Crystal record: Co2AlSn2 (P-3m1)

Co2AlSn2 was derived from Co2AlSi2 (P-3m1) by replacing Si by Sn.

Our DFT code relaxed the cell in r2SCAN, with our DFT code's soft PAW datasets, plane waves to 500 eV, Gaussian smearing of 0.1 eV. That geometry also served for RPA@r2SCAN (VASP). A copy was also relaxed with the hybrid HSE06 (our DFT code) and PBEsol (our DFT code).

Computing times, on virtual CPUs of a shared AMD EPYC server
Method | k-points | One run
r2SCAN (our DFT code) | 11×11×8 | 39 s on 1 CPU
PBEsol (our DFT code) | 11×11×8 | 20 s on 1 CPU
MS0 (VASP) | 11×11×8 | not given
r2SCAN+rVV10 (our DFT code) | 11×11×8 | 39 s on 1 CPU
HSE06 (our DFT code) | 9×9×7 | 42 s on 4 CPUs
RPA@r2SCAN (VASP) | n/a | not given
PBEsol+DMFT (w2dynamics) | 12×12×8 | not given
One run is the wall time to compute the 5-atom cell from scratch, at fixed geometry with those k-points, plus any analysis of its bands, orbitals and charges, which differs between methods. The RPA's time for a cell covers about twenty starts of its program, on the primitive cell and several k-meshes, which count as one run. DMFT's k-points and times are for primitive cells, which can have fewer atoms, and one run covers its bands and all the iterations of its loop.

The properties listed below are for a state with no moment on Co. The RPA's numerical error is about 5 meV per atom in a crystal with a clear gap and 15 in one without, or at times three times that, so it doesn't resolve smaller differences. Its formation energies count from magnetic elements whose own energies can be 0.1 to 0.2 eV per atom off. HSE06 tends to make a metal's bands too wide and its moments too large, so a GGA is often nearer to measurement. The density of states is a broadened average over interpolated bands, and can be 20% or more from the value at the Fermi level itself.

The crystal is trigonal (P-3m1). Its primitive cell in POSCAR format:
Co2AlSn2
1.0
4.1823 0 0
-2.0911 3.622 0
0 0 5.2209
Al Sn Co
1 2 2
Direct
0 0 0
0.3333 0.6667 0.663
0.6667 0.3333 0.337
0.3333 0.6667 0.1486
0.6667 0.3333 0.8514

Property | r2SCAN | HSE06 | PBEsol | RPA@r2SCAN
Formation energy (eV/atom) | −0.076 | 0.023 | −0.245 | −0.171
Volume per atom (Å³) | 15.82 | 15.53 | 15.69 | n/a
Bulk modulus (GPa) | 140 | 148 | 139 | n/a
Density of states at E_F (states/eV per atom) | 0.33 | 0.24 | 0.35 | n/a
Shear modulus (GPa) | 73 | 73 | 71 | n/a
Debye temperature from elasticity (K) | 398 | 397 | 392 | n/a

It has no band gap in r2SCAN, and the states at the Fermi level are mainly Co d. It has none in HSE06 either. Dynamical mean-field theory (PBEsol+DMFT in w2dynamics; U = 7.3 eV and J = 0.88 eV on Co d) describes the paramagnet at 600 K. Such results depend on U and J. The paramagnet is a Fermi liquid. It has a mass enhancement of 1.3 and no large unscreened d moment.

At 0 K, PBEsol finds no imaginary vibration at the zone centre.